Relaxed structures from a DFT study of Zr on Si's site in Si2ON2 (Cmc21)

They can include metastable forms and reference structures, such as a clean host or a free molecule. Learned potentials proposed many of the starting structures, and made any amorphous part.

A periodic cell (N32O16Si31Zr), relaxed in r2SCAN:
80
Lattice="8.8846 -5.5009 0 -8.8846 -5.5009 0 0 -5.5009 -9.712" pbc="T T T"
Si -1.573 -10.195 -9.699
Si 7.069 -10.101 -9.671
O 4.534 -12.432 -9.606
O -4.553 -12.464 -9.546
O 0.008 -9.905 -9.438
O -0.382 -14.958 -9.328
N 1.965 -11.733 -8.969
N 2.551 -9.017 -8.98
N 6.038 -8.933 -8.95
N -1.998 -11.699 -8.949
N 6.966 -11.664 -8.94
N -6.064 -8.853 -8.894
N -2.49 -8.929 -8.943
N 1.803 -6.361 -8.945
Si -1.562 -11.854 -7.289
Si 1.577 -11.889 -7.299
Si -2.81 -9.084 -7.254
Si 2.836 -9.123 -7.284
Si 1.555 -6.374 -7.274
Si -1.578 -6.296 -7.264
Si -5.889 -9.094 -7.238
Si 5.912 -9.065 -7.244
O 0.003 -12.247 -7.088
O -4.349 -9.458 -6.885
O 4.378 -9.435 -6.88
O -0.019 -6.609 -6.938
N 1.886 -10.358 -6.561
N -6.897 -10.343 -6.572
N -2.524 -13.058 -6.524
N 2.538 -13.096 -6.531
N -1.85 -10.319 -6.531
N 6.898 -10.292 -6.533
N -2.491 -7.556 -6.523
N 2.486 -7.604 -6.543
Si 1.583 -10.209 -4.875
Si -6.01 -7.474 -4.87
Si -2.872 -7.419 -4.851
Si 2.9 -7.45 -4.889
Si -1.571 -4.671 -4.868
Si 1.582 -4.723 -4.892
Si -1.532 -10.163 -4.846
Si 6.036 -7.406 -4.843
O 0.013 -4.391 -4.66
O 0.032 -9.829 -4.562
O -4.448 -7.126 -4.584
O 4.46 -7.088 -4.604
N 1.888 -11.769 -4.188
N 2.575 -8.976 -4.176
N -1.923 -11.667 -4.089
N -6.387 -8.989 -4.129
N -2.478 -8.927 -4.102
N 6.444 -8.91 -4.098
N -1.965 -6.169 -4.095
N 1.947 -6.234 -4.119
Si 2.962 -9.109 -2.517
Si -7.299 -6.389 -2.513
Si 2.834 -3.643 -2.453
Si -2.909 -9.071 -2.443
Si -1.585 -6.353 -2.424
Si 1.559 -6.404 -2.445
Si 7.318 -6.293 -2.409
Si -2.786 -3.57 -2.428
O -4.474 -9.421 -2.219
O 4.524 -9.361 -2.203
O -0.016 -6.735 -2.214
O 0.012 -12.041 -2.141
N 2.066 -10.393 -1.912
N -2.034 -10.318 -1.651
N -6.461 -7.653 -1.704
N 2.478 -7.659 -1.664
N -2.549 -7.567 -1.665
N 6.487 -7.587 -1.661
N 1.932 -4.896 -1.688
N -1.906 -4.834 -1.666
Zr 1.423 -10.032 -0.048
Si -2.995 -7.389 -0.002
Si 2.989 -7.385 -0.016
Si 1.58 -4.732 -0.008
Si 2.801 -1.982 -0.028
Si -2.806 -1.911 -0.007

A periodic cell (N32O16Si31Zr, charge +2), relaxed in r2SCAN:
80
Lattice="8.8846 -5.5009 0 -8.8846 -5.5009 0 0 -5.5009 -9.712" pbc="T T T"
Si -1.487 -10.183 -9.707
Si 6.545 -10.238 -9.709
O 4.433 -12.791 -9.506
O -4.515 -12.493 -9.497
O 0.075 -9.867 -9.454
N 1.978 -11.722 -8.974
N 2.615 -9.023 -9.003
N 1.763 -6.379 -8.976
N 2.257 -14.416 -8.933
N -2.632 -14.35 -8.907
N -1.941 -11.666 -8.941
N 6.822 -11.671 -8.93
N -2.387 -8.943 -8.931
O 0.798 -14.261 -8.795
Si 1.58 -11.871 -7.301
Si -1.559 -11.799 -7.265
O -4.466 -9.463 -7.253
Si -6.053 -9.159 -7.275
Si -2.881 -9.092 -7.289
Si 2.886 -9.128 -7.304
Si 1.528 -6.418 -7.285
Si 5.99 -9.023 -7.179
Si -1.631 -6.318 -7.224
O 0.002 -12.117 -7.019
O 4.45 -9.426 -6.966
O -0.071 -6.681 -7.044
N 2.496 -13.138 -6.559
N 1.968 -10.367 -6.562
N 2.496 -7.624 -6.555
N -2.487 -13.022 -6.493
N -1.955 -10.299 -6.496
N 6.952 -10.283 -6.524
N -2.587 -7.557 -6.532
N 1.941 -4.91 -6.545
Si 1.608 -10.206 -4.894
Si -6.019 -7.504 -4.898
Si 2.912 -7.463 -4.893
Si 1.587 -4.75 -4.872
Si -1.522 -10.128 -4.847
Si -2.897 -7.39 -4.849
Si 6.047 -7.372 -4.817
Si -1.539 -4.649 -4.848
O 0.051 -9.807 -4.604
O -4.471 -7.117 -4.577
O 4.469 -7.061 -4.6
O 0.034 -4.37 -4.599
N 1.864 -11.79 -4.207
N 2.619 -9.003 -4.171
N -1.882 -11.639 -4.051
N -6.333 -9.025 -4.141
N -2.461 -8.891 -4.093
N 6.46 -8.884 -4.095
N 1.931 -6.266 -4.134
N -1.966 -6.15 -4.104
Si 2.995 -9.106 -2.504
Si -2.898 -8.991 -2.461
Si -7.203 -6.396 -2.537
Si 1.561 -6.404 -2.47
Si 2.878 -3.667 -2.464
Si -1.558 -6.317 -2.439
Si 7.358 -6.296 -2.397
Si -2.766 -3.566 -2.434
O -4.419 -9.455 -2.158
O 4.555 -9.334 -2.155
O -0.01 -6.738 -2.202
O 0.075 -11.876 -1.992
N 2.143 -10.411 -1.861
N -6.411 -7.665 -1.718
N 2.484 -7.647 -1.715
N -2.547 -7.515 -1.667
N 1.966 -4.905 -1.705
N -1.856 -4.802 -1.671
N -1.971 -10.261 -1.617
N 6.496 -7.558 -1.648
Zr 0.912 -10.365 -0.299
Si 2.837 -7.445 -0.06
Si -2.946 -7.301 -0.006
Si 1.63 -4.724 -0.027
Si -2.864 -2.037 -0.008
Si 2.832 -1.979 -0.03

A periodic cell (N32O16Si31Zr, charge -2), relaxed in r2SCAN:
80
Lattice="8.8846 -5.5009 0 -8.8846 -5.5009 0 0 -5.5009 -9.712" pbc="T T T"
Si -2.891 -12.973 -9.687
Si -1.602 -10.2 -9.683
Si -2.853 -7.403 -9.687
Si 2.838 -7.429 -9.709
Si -1.372 -15.549 -9.63
O 4.465 -12.492 -9.626
O -4.466 -12.6 -9.467
O -0.016 -9.874 -9.468
N 1.944 -11.7 -8.961
N 2.524 -8.989 -8.976
N 1.865 -6.296 -8.961
N 2.682 -14.339 -8.874
N -1.971 -11.708 -8.929
N 6.857 -11.691 -8.893
N -2.539 -8.959 -8.931
N 6.281 -8.972 -8.912
Si -1.561 -11.874 -7.272
Si 1.588 -11.87 -7.29
Si -5.945 -9.098 -7.255
Si 2.851 -9.096 -7.293
Si 5.977 -9.113 -7.259
Si 1.54 -6.354 -7.33
Si -1.583 -6.336 -7.285
Si -2.841 -9.105 -7.242
O 0.015 -12.217 -7.043
O -4.394 -9.46 -6.902
O 4.407 -9.408 -6.944
O -0.019 -6.66 -6.942
N -2.484 -13.101 -6.499
N 2.533 -13.089 -6.518
N -1.897 -10.354 -6.508
N -6.932 -10.338 -6.55
N 1.921 -10.345 -6.549
N 6.894 -10.348 -6.487
N -2.473 -7.606 -6.485
N 2.483 -7.586 -6.545
Si 1.596 -10.215 -4.864
Si -6.005 -7.482 -4.861
Si 2.891 -7.444 -4.895
Si 1.574 -4.723 -4.877
Si -1.543 -10.202 -4.825
Si -2.858 -7.467 -4.825
Si 6.04 -7.441 -4.831
Si -1.585 -4.708 -4.838
O 0.03 -9.871 -4.588
O -4.438 -7.167 -4.578
O 4.462 -7.102 -4.621
O 0 -4.405 -4.618
N 1.921 -11.766 -4.174
N 2.56 -8.964 -4.17
N -1.926 -11.707 -4.07
N -6.389 -8.989 -4.108
N -2.464 -8.966 -4.067
N 6.413 -8.948 -4.072
N -1.984 -6.198 -4.071
N 1.964 -6.223 -4.109
Si 2.892 -9.117 -2.489
Si -7.292 -6.396 -2.488
Si -2.848 -9.137 -2.382
Si -1.611 -6.367 -2.402
Si 1.56 -6.373 -2.439
Si 7.33 -6.34 -2.376
Si -2.84 -3.59 -2.4
Si 2.882 -3.631 -2.432
O -0.022 -6.619 -2.26
O 0.023 -12.214 -2.203
O -4.437 -9.479 -2.217
O 4.465 -9.382 -2.195
N 1.964 -10.377 -1.916
N -6.373 -7.623 -1.697
N -2.571 -7.582 -1.672
N 2.453 -7.636 -1.674
N 1.945 -4.867 -1.676
N -1.954 -10.372 -1.626
N 6.449 -7.616 -1.638
N -1.967 -4.857 -1.641
O -0.353 -8.639 -0.421
Zr 1.126 -9.879 -0.096
Si 2.918 -7.405 -0.007
Si 1.566 -4.7 -0.002

A periodic cell (N32O16Si31Zr, charge -4), relaxed in r2SCAN:
80
Lattice="8.8846 -5.5009 0 -8.8846 -5.5009 0 0 -5.5009 -9.712" pbc="T T T"
Si -2.965 -12.881 -9.71
Si 2.951 -12.923 -9.681
Si 1.63 -10.218 -9.668
Si 7.166 -10.084 -9.658
O 4.52 -12.47 -9.55
O -4.5 -12.464 -9.447
O 0.04 -9.883 -9.416
O -0.275 -15.02 -9.319
N -1.964 -11.668 -8.986
N -6.16 -8.923 -8.963
N -2.469 -8.878 -8.99
N 1.846 -6.325 -8.959
N 1.966 -11.728 -8.921
N 6.949 -11.636 -8.92
N 2.584 -9.011 -8.911
N 6.122 -8.907 -8.937
Si -1.577 -11.809 -7.309
Si -5.993 -9.092 -7.319
Si -2.868 -9.03 -7.32
Si 1.597 -6.367 -7.306
Si -1.549 -6.279 -7.274
Si 1.594 -11.813 -7.219
Si 2.814 -9.167 -7.182
Si 5.941 -9.034 -7.238
O -0.016 -12.144 -7.082
O -4.411 -9.338 -6.968
O 0.005 -6.591 -6.957
O 4.419 -9.383 -6.866
N -2.017 -10.314 -6.585
N 2.444 -13.138 -6.504
N -2.495 -13.031 -6.523
N -6.853 -10.376 -6.54
N 6.926 -10.274 -6.523
N 2.48 -7.609 -6.484
N -2.461 -7.542 -6.529
N 1.982 -10.398 -6.438
O -0.015 -9.596 -5.097
Si -1.532 -10.098 -4.939
Si -2.859 -7.41 -4.859
Si 1.653 -4.743 -4.876
Si -1.527 -4.647 -4.866
Si -6.031 -7.463 -4.847
Si 2.9 -7.514 -4.818
Si 6.105 -7.348 -4.821
O -4.434 -7.14 -4.653
O 0.065 -4.441 -4.667
O 4.497 -7.129 -4.596
Si 1.305 -10.201 -4.306
N 1.958 -11.803 -4.051
N -1.793 -11.604 -4.145
N -6.335 -9.015 -4.11
N -2.453 -8.901 -4.098
N 6.561 -8.851 -4.104
N 1.995 -6.234 -4.075
N -1.969 -6.141 -4.096
N 2.528 -8.969 -4.015
N 0.387 -10.39 -2.711
Si -1.077 -11.601 -2.492
Si 3.022 -9.176 -2.351
Si -2.848 -9.118 -2.43
Si 1.592 -6.394 -2.407
Si -1.581 -6.32 -2.422
Si 2.908 -3.685 -2.432
Si -2.667 -3.424 -2.419
O -4.4 -9.559 -2.285
Si -7.31 -6.415 -2.319
O 4.651 -9.241 -2.247
O -0.01 -6.701 -2.226
O 0.088 -1.753 -2.162
N -6.254 -7.738 -1.663
N -2.56 -7.549 -1.678
N 6.551 -7.433 -1.706
N -1.853 -4.784 -1.68
N -2.01 -10.326 -1.596
N 2.521 -7.58 -1.63
N 1.944 -4.887 -1.65
Zr 1.427 -10.116 -0.545
Si -2.796 -1.839 -0.089
Si -1.536 -4.646 -0.001
Si 2.831 -1.964 -0.001

A periodic cell (N32O16Si31Zr, charge -3, atomic moments summing to 0.6 μB), relaxed in r2SCAN:
80
Lattice="8.8846 -5.5009 0 -8.8846 -5.5009 0 0 -5.5009 -9.712" pbc="T T T"
Si -2.952 -12.876 -9.703
Si 1.623 -10.184 -9.704
Si -1.541 -10.145 -9.683
Si 7.168 -10.079 -9.681
O -4.51 -12.46 -9.561
O 4.545 -12.435 -9.554
O 0.043 -9.867 -9.404
O -0.287 -14.981 -9.297
N 2.755 -14.367 -8.957
N 2 -11.687 -8.958
N 2.589 -8.964 -8.973
N -1.974 -11.655 -8.938
N 6.976 -11.625 -8.893
N -2.457 -8.881 -8.933
N 6.124 -8.894 -8.926
N 1.839 -6.315 -8.925
Si -1.546 -11.797 -7.274
Si 1.62 -11.835 -7.291
Si -5.933 -9.07 -7.322
Si 2.871 -9.064 -7.276
Si -2.818 -9.036 -7.257
Si 1.582 -6.324 -7.287
Si 5.97 -9.017 -7.236
Si -1.547 -6.258 -7.245
O 0.03 -12.135 -7.076
O -4.368 -9.385 -6.935
O 4.425 -9.355 -6.884
O 0.007 -6.574 -6.904
N -6.856 -10.321 -6.551
N 2.529 -13.079 -6.534
N -2.466 -13.019 -6.5
N -1.883 -10.277 -6.52
N 1.981 -10.33 -6.528
N 6.91 -10.263 -6.499
N 2.495 -7.569 -6.504
N -2.458 -7.526 -6.497
Si -6.004 -7.437 -4.868
Si 1.623 -4.706 -4.891
Si 1.64 -10.178 -4.825
Si -1.498 -10.127 -4.832
Si -2.843 -7.402 -4.826
Si 2.938 -7.448 -4.841
Si 6.107 -7.343 -4.804
Si -1.55 -4.635 -4.842
O 0.073 -9.744 -4.701
O 0.043 -4.447 -4.682
O -4.426 -7.125 -4.611
O 4.509 -7.061 -4.619
N 1.951 -11.718 -4.139
N -1.866 -11.601 -4.071
N -6.386 -8.951 -4.127
N 2.613 -8.958 -4.098
N -2.43 -8.89 -4.067
N 6.489 -8.865 -4.086
N 2.005 -6.198 -4.101
N -1.968 -6.131 -4.069
O -0.071 -2.142 -2.874
Si -7.639 -6.694 -2.598
Si 2.99 -9.206 -2.373
Si -2.875 -9.099 -2.401
Si 1.613 -6.369 -2.43
Si -1.555 -6.327 -2.405
Si 7.686 -6.332 -2.406
Si 2.832 -3.606 -2.448
Si -2.684 -3.475 -2.393
O -4.474 -9.342 -2.269
O 4.628 -9.222 -2.19
O 0.021 -6.702 -2.238
N 0.262 -10.963 -1.981
N -6.483 -7.649 -1.692
N -2.505 -7.551 -1.651
N 2.564 -7.551 -1.677
N 1.931 -4.849 -1.676
N -2.146 -10.365 -1.589
N 6.615 -7.52 -1.608
N -1.856 -4.805 -1.647
Zr 1.444 -10.124 -0.457
Si 2.988 -7.396 -0.013
Si 2.803 -1.887 -0.047
Si -2.779 -1.843 -0.008

A periodic cell (N32O16Si31Zr, charge -1, atomic moments summing to 0.7 μB), relaxed in r2SCAN:
80
Lattice="8.8846 -5.5009 0 -8.8846 -5.5009 0 0 -5.5009 -9.712" pbc="T T T"
O -0.476 -14.647 -9.706
Si 3.024 -12.879 -9.703
Si -1.568 -10.184 -9.705
Si 1.595 -10.234 -9.7
O -4.53 -12.473 -9.558
O 4.567 -12.367 -9.566
Zr 1.302 -15.471 -9.532
O 0.015 -9.902 -9.436
N -1.992 -11.692 -8.958
N 7.05 -11.62 -8.975
N 2.591 -9.046 -8.962
N 6.022 -8.943 -8.951
N 1.971 -11.735 -8.947
N -2.475 -8.902 -8.949
N -5.973 -8.827 -8.86
N 1.818 -6.439 -8.935
Si 1.582 -11.882 -7.278
Si -1.562 -11.847 -7.297
Si -2.797 -9.058 -7.259
Si 2.837 -9.118 -7.258
Si 5.907 -9.066 -7.253
Si 1.545 -6.371 -7.297
Si -1.533 -6.272 -7.282
Si -5.855 -9.07 -7.213
O 0.002 -12.243 -7.082
O -0.012 -6.648 -6.862
O -4.319 -9.436 -6.826
O 4.383 -9.436 -6.846
N -6.875 -10.334 -6.57
N -2.534 -13.051 -6.538
N 2.531 -13.083 -6.495
N 1.889 -10.356 -6.527
N -1.837 -10.305 -6.55
N 6.921 -10.275 -6.545
N 2.474 -7.608 -6.514
N -2.494 -7.518 -6.548
Si -1.543 -10.166 -4.859
Si 2.875 -7.461 -4.86
Si -2.875 -7.404 -4.872
Si 6.015 -7.416 -4.857
Si -1.569 -4.664 -4.872
Si 1.589 -4.717 -4.893
Si 1.578 -10.206 -4.836
Si -6.022 -7.452 -4.833
O 0.015 -4.38 -4.665
O 0.015 -9.842 -4.558
O -4.448 -7.115 -4.583
O 4.444 -7.106 -4.601
N -1.948 -11.672 -4.119
N 1.901 -11.745 -4.128
N -6.402 -8.976 -4.117
N 2.533 -8.968 -4.113
N -2.488 -8.92 -4.131
N 6.423 -8.918 -4.101
N -1.961 -6.165 -4.102
N 1.949 -6.218 -4.104
Si -2.927 -9.071 -2.473
Si 2.891 -9.132 -2.428
Si -7.322 -6.354 -2.437
Si -1.577 -6.353 -2.428
Si 1.578 -6.392 -2.426
Si 7.29 -6.313 -2.438
Si -2.835 -3.585 -2.428
Si 2.813 -3.624 -2.444
O -0.028 -12.111 -2.189
O -4.491 -9.399 -2.242
O 4.484 -9.405 -2.199
O -0.007 -6.71 -2.216
N 1.979 -10.379 -1.79
N -2.106 -10.354 -1.697
N -6.465 -7.648 -1.687
N -2.547 -7.573 -1.684
N 6.446 -7.595 -1.675
N 1.931 -4.882 -1.67
N -1.917 -4.833 -1.669
N 2.526 -7.611 -1.648
Si -2.98 -7.395 -0.013
Si 7.083 -4.545 -0.029
Si 2.82 -1.995 -0.016
Si -2.784 -1.871 -0.011

A periodic cell (N32O16Si31Zr, charge +1, atomic moments summing to 0.5 μB), relaxed in r2SCAN:
80
Lattice="8.8846 -5.5009 0 -8.8846 -5.5009 0 0 -5.5009 -9.712" pbc="T T T"
Si -1.517 -10.191 -9.71
Si 7.018 -10.179 -9.69
O 4.442 -12.774 -9.511
O -4.506 -12.514 -9.503
O 0.049 -9.872 -9.454
N 1.98 -11.705 -8.977
N 2.588 -9.011 -8.999
N 1.79 -6.364 -8.954
N -2.612 -14.383 -8.929
N 2.322 -14.39 -8.921
N -1.952 -11.681 -8.949
N 6.84 -11.687 -8.921
N -2.416 -8.946 -8.944
O 0.857 -14.199 -8.74
Si 1.576 -11.871 -7.307
Si -1.565 -11.818 -7.275
Si -6.033 -9.141 -7.265
Si -2.87 -9.096 -7.294
Si 2.883 -9.124 -7.304
Si 1.54 -6.409 -7.274
O -4.455 -9.461 -7.201
Si 5.993 -9.051 -7.229
Si -1.621 -6.335 -7.245
O 0 -12.116 -7.023
O 4.445 -9.422 -6.974
O -0.052 -6.671 -7.012
N 2.498 -13.124 -6.551
N 1.959 -10.362 -6.563
N -2.485 -13.051 -6.509
N -6.933 -10.396 -6.54
N -1.955 -10.315 -6.507
N 6.941 -10.305 -6.529
N -2.563 -7.575 -6.527
N 2.502 -7.618 -6.548
Si 1.596 -10.195 -4.894
Si -1.536 -10.147 -4.851
Si -6.033 -7.484 -4.891
Si 2.916 -7.456 -4.891
Si -2.903 -7.418 -4.851
Si -1.561 -4.673 -4.856
Si 1.575 -4.739 -4.873
Si 6.052 -7.398 -4.835
O 0.036 -9.8 -4.616
O -4.478 -7.12 -4.587
O 4.476 -7.068 -4.608
O 0.014 -4.393 -4.606
N 1.856 -11.773 -4.199
N 2.601 -8.986 -4.169
N -1.87 -11.671 -4.077
N -6.377 -8.998 -4.136
N -2.492 -8.922 -4.099
N 6.442 -8.909 -4.098
N 1.942 -6.25 -4.13
N -1.977 -6.174 -4.105
Si 2.97 -9.101 -2.5
Si -2.921 -9.04 -2.45
Si -7.242 -6.367 -2.524
Si 1.553 -6.391 -2.466
Si 2.844 -3.639 -2.461
Si -1.576 -6.342 -2.438
Si 7.336 -6.292 -2.403
Si -2.785 -3.574 -2.431
O -4.467 -9.425 -2.191
O 4.531 -9.348 -2.168
O -0.016 -6.739 -2.215
O 0.053 -11.894 -1.99
N 2.087 -10.377 -1.869
N -2.034 -10.301 -1.663
N -6.433 -7.637 -1.71
N -2.543 -7.55 -1.669
N 2.483 -7.629 -1.71
N 6.486 -7.573 -1.657
N 1.933 -4.885 -1.706
N -1.881 -4.823 -1.674
Zr 0.943 -10.305 -0.214
Si 2.86 -7.423 -0.056
Si -2.936 -7.358 -0.002
Si 1.609 -4.713 -0.023
Si -2.851 -1.993 -0.007
Si 2.832 -1.971 -0.025

A periodic cell (N64O32Si63Zr), relaxed in r2SCAN:
160
Lattice="-8.8846 0 9.712 8.8846 0 9.712 -8.8846 11.0019 0" pbc="T T T"
N -6.327 7.502 0.736
Si -2.975 1.94 2.445
Si -1.575 4.668 2.409
Si -5.999 7.403 2.422
Si -7.307 10.14 2.437
O -4.428 7.09 2.694
O -8.901 9.899 2.704
N 1.972 0.687 3.138
N -1.992 0.708 3.156
N -2.525 3.447 3.165
N -6.939 6.175 3.176
N -6.387 8.904 3.193
Si -1.583 0.844 4.823
Si 1.571 0.824 4.818
Si -6.006 3.587 4.811
Si -2.869 3.6 4.843
Si -1.564 6.343 4.84
Si -11.758 9.092 4.845
Si -7.31 6.315 4.852
Si -6.01 9.064 4.858
O -0.003 1.145 5.041
O -4.441 3.934 5.085
O -8.878 6.652 5.102
O -4.441 9.406 5.11
N -6.339 2.062 5.529
N -2.475 2.096 5.594
N 2.478 2.066 5.594
N -6.947 4.797 5.604
N -1.939 4.837 5.595
N -6.378 7.551 5.606
N -2.495 7.577 5.6
N -10.844 10.343 5.596
N -6.947 10.316 5.586
Si -5.958 1.922 7.191
Si -2.822 1.944 7.267
Si 2.833 1.915 7.267
Si -7.325 4.642 7.279
Si -1.561 4.694 7.265
Si 1.57 4.676 7.268
Si -11.747 7.43 7.275
Si -6.017 7.406 7.277
Si -2.87 7.426 7.273
Si -10.464 10.182 7.268
Si -7.325 10.165 7.26
Si -1.589 10.192 7.293
O -4.396 1.649 7.497
O 4.406 1.607 7.496
O -8.9 4.32 7.527
O 0.003 4.369 7.508
O -4.441 7.099 7.526
O -8.896 9.835 7.496
N -6.878 0.645 7.793
N -1.929 0.69 8.032
N 1.917 0.672 8.023
N -2.436 3.435 8.03
N 2.458 3.416 8.023
N -10.824 6.188 8.033
N -6.942 6.156 8.027
N -1.939 6.193 8.032
N 1.955 6.172 8.023
N -11.389 8.943 8.028
N -6.401 8.921 8.015
N -2.497 8.932 8.033
N -6.412 3.378 8.055
Si -1.583 0.842 9.711
Si 1.561 0.826 9.699
Si 7.061 0.886 9.737
Zr -7.443 0.982 9.682
Si -2.813 3.619 9.694
Si 2.818 3.589 9.694
Si 5.904 3.619 9.7
Si -5.9 3.66 9.703
Si -10.47 6.324 9.708
Si -7.32 6.321 9.698
Si 1.57 6.32 9.693
Si -1.551 6.352 9.702
Si -14.906 9.024 9.69
Si -11.764 9.088 9.701
Si -6.031 9.076 9.687
Si -2.888 9.072 9.702
O -4.353 4.111 9.831
O 4.356 4.066 9.902
O 0.013 6.731 9.928
O -13.341 9.407 9.925
O -4.46 9.408 9.928
O -0.009 1.17 9.965
O -8.893 6.63 9.958
O -9.258 1.482 10.102
N 2.516 2.06 10.448
N 1.846 4.794 10.444
N -6.387 7.562 10.436
N -6.962 10.313 10.441
N -2.524 2.091 10.466
N 6.043 2.069 10.451
N -6.096 2.202 10.546
N -10.858 4.807 10.454
N -6.918 4.826 10.458
N -1.868 4.833 10.463
N -11.389 7.577 10.46
N -2.502 7.573 10.46
N -15.87 10.177 10.486
N -10.846 10.335 10.462
N -1.992 10.333 10.462
Si 2.828 1.92 12.136
Si -7.305 4.662 12.129
Si -1.561 4.696 12.147
Si 1.547 4.678 12.129
Si -11.747 7.43 12.137
Si -6.013 7.409 12.107
Si -2.872 7.433 12.134
Si -10.452 10.175 12.131
Si -7.327 10.156 12.114
Si -1.593 10.2 12.132
Si -2.832 1.937 12.158
Si -5.912 1.954 12.202
O -8.884 4.333 12.352
O -0.008 4.35 12.443
O -4.442 7.082 12.367
O -8.89 9.792 12.355
O -4.372 1.581 12.542
O 4.37 1.588 12.522
N -6.367 8.925 12.844
N -1.877 0.699 12.885
N 1.878 0.68 12.856
N 2.487 3.446 12.858
N -6.37 3.451 12.922
N -2.498 3.46 12.892
N -10.805 6.19 12.876
N -6.951 6.182 12.871
N -1.938 6.204 12.894
N -11.393 8.948 12.89
N -2.508 8.946 12.883
Si 1.569 0.814 14.543
Si -7.311 6.326 14.545
Si -6.008 9.053 14.515
Si -1.552 0.838 14.571
Si -6.016 3.586 14.585
Si -2.871 3.592 14.566
Si -1.568 6.339 14.569
Si -11.753 9.091 14.566
O -4.442 3.904 14.839
O -8.878 6.669 14.805
O -4.449 9.408 14.796
O 0.013 1.173 14.85
N -6.996 10.255 15.224
N -2.493 2.078 15.312
N -6.947 4.824 15.314
N -1.947 4.831 15.324
N -6.362 7.548 15.288
N -2.489 7.587 15.316
N -10.821 10.33 15.322
Si -7.309 10.126 16.906
Si -2.911 1.938 16.973
Si -1.587 4.67 16.999
Si -6.004 7.402 16.965
O -4.432 7.09 17.222
O -8.888 9.916 17.266
N -2.544 3.442 17.748
N -6.402 8.901 17.718
N -2.032 0.683 17.755

A periodic cell (N64O32Si63Zr, charge -2), relaxed in r2SCAN:
160
Lattice="-8.8846 0 9.712 8.8846 0 9.712 -8.8846 11.0019 0" pbc="T T T"
N -6.352 7.542 0.737
Si -2.913 1.912 2.432
Si -1.584 4.662 2.422
Si -6.023 7.442 2.418
Si -7.355 10.175 2.388
O -4.45 7.11 2.696
O -8.922 9.867 2.747
N -1.989 0.682 3.205
N 1.935 0.698 3.165
N -2.506 3.43 3.191
N -6.946 6.191 3.174
N -6.413 8.937 3.187
Si 1.559 0.829 4.836
Si -6 3.591 4.825
Si -7.317 6.325 4.848
Si -6.033 9.079 4.847
Si -1.589 0.828 4.853
Si -2.863 3.584 4.857
Si -1.578 6.335 4.858
Si -11.758 9.081 4.856
O -0.013 1.146 5.103
O -4.433 3.934 5.094
O -8.89 6.646 5.095
O -4.457 9.399 5.107
N -6.343 2.073 5.544
N -2.49 2.081 5.621
N 2.476 2.067 5.618
N -6.93 4.817 5.601
N -1.936 4.824 5.616
N -6.398 7.568 5.607
N -2.507 7.57 5.617
N -10.854 10.329 5.627
N -6.956 10.323 5.606
Si -6.007 1.914 7.229
Si -2.859 1.936 7.289
Si 2.862 1.915 7.285
Si -7.323 4.658 7.276
Si -1.564 4.683 7.287
Si 1.576 4.676 7.292
Si -11.762 7.425 7.292
Si -6.029 7.417 7.278
Si -2.878 7.432 7.296
Si -10.482 10.179 7.294
Si -7.335 10.179 7.274
Si -1.591 10.192 7.327
O -4.431 1.643 7.517
O 4.426 1.579 7.518
O -8.904 4.408 7.454
O 0.005 4.359 7.535
O -4.455 7.096 7.521
O -8.907 9.856 7.527
N -6.948 0.659 7.796
N 1.913 0.685 8.039
N -6.403 3.412 8.047
N -2.452 3.427 8.049
N 2.492 3.427 8.04
N -10.848 6.186 8.049
N -6.946 6.172 8.034
N -1.949 6.184 8.045
N 1.944 6.183 8.034
N -6.428 8.924 8.023
N -1.961 0.684 8.056
N -11.397 8.935 8.05
N -2.519 8.928 8.053
O -9.229 2.382 9.291
Zr -7.75 1.172 9.621
Si -1.605 0.838 9.73
Si 1.546 0.834 9.712
Si -5.945 3.637 9.722
Si -2.844 3.608 9.712
Si 2.866 3.582 9.713
Si 6.002 3.553 9.724
Si -10.485 6.325 9.72
Si -7.336 6.327 9.703
Si -1.571 6.346 9.72
Si 1.576 6.337 9.708
Si -14.951 9.108 9.715
Si -11.787 9.087 9.721
Si -6.061 9.075 9.696
Si -2.903 9.104 9.732
Si 7.504 0.977 9.773
O -4.386 4.077 9.854
O -8.908 6.649 9.948
O 0.004 6.682 9.948
O -13.353 9.41 9.942
O -4.5 9.364 9.922
O -0.028 1.172 9.967
O 4.422 3.939 9.965
N -2.541 2.083 10.486
N 2.488 2.066 10.463
N 6.266 2.051 10.491
N -10.866 4.829 10.476
N -1.893 4.818 10.475
N 1.906 4.811 10.453
N -6.919 4.851 10.472
N -11.395 7.581 10.479
N -6.428 7.574 10.456
N -2.526 7.558 10.463
N -15.902 10.248 10.47
N -10.854 10.328 10.483
N -6.984 10.318 10.453
N -2.081 10.339 10.502
N -6.198 2.209 10.563
Si 2.848 1.924 12.141
Si -7.309 4.667 12.137
Si 1.564 4.686 12.13
Si -6.024 7.413 12.117
Si -2.878 7.436 12.138
Si -7.328 10.171 12.133
Si -1.602 10.193 12.107
Si -2.867 1.929 12.177
Si -5.966 1.951 12.188
Si -1.569 4.684 12.156
Si -11.764 7.426 12.152
Si -10.465 10.176 12.154
O -8.889 4.351 12.371
O -0.001 4.353 12.415
O -4.454 7.083 12.371
O -8.896 9.818 12.379
O -4.412 1.592 12.536
O 4.401 1.602 12.46
N -1.913 0.691 12.906
N 1.9 0.689 12.874
N -2.498 3.447 12.911
N -6.39 3.456 12.943
N 2.497 3.451 12.869
N -10.831 6.183 12.898
N -6.957 6.186 12.889
N -1.955 6.191 12.899
N -11.395 8.939 12.908
N -6.376 8.929 12.856
N -2.506 8.928 12.91
Si -6.017 9.058 14.53
Si -1.569 0.83 14.596
Si 1.571 0.819 14.564
Si -6.026 3.583 14.598
Si -2.881 3.576 14.59
Si -7.317 6.328 14.562
Si -1.583 6.332 14.573
Si -11.763 9.088 14.586
O 0.005 1.166 14.828
O -4.453 3.902 14.843
O -8.889 6.662 14.814
O -4.452 9.396 14.808
N -6.99 10.262 15.235
N -2.502 2.07 15.338
N -6.952 4.828 15.335
N -1.971 4.832 15.328
N -6.377 7.555 15.306
N -2.496 7.577 15.335
N -10.838 10.322 15.34
Si -7.326 10.141 16.929
Si -2.867 1.902 17.03
Si -1.606 4.666 17.006
Si -6.017 7.427 16.989
O -4.447 7.088 17.228
O -8.897 9.814 17.214
N -2.583 3.459 17.735
N -6.392 8.925 17.728
N -1.971 0.667 17.781
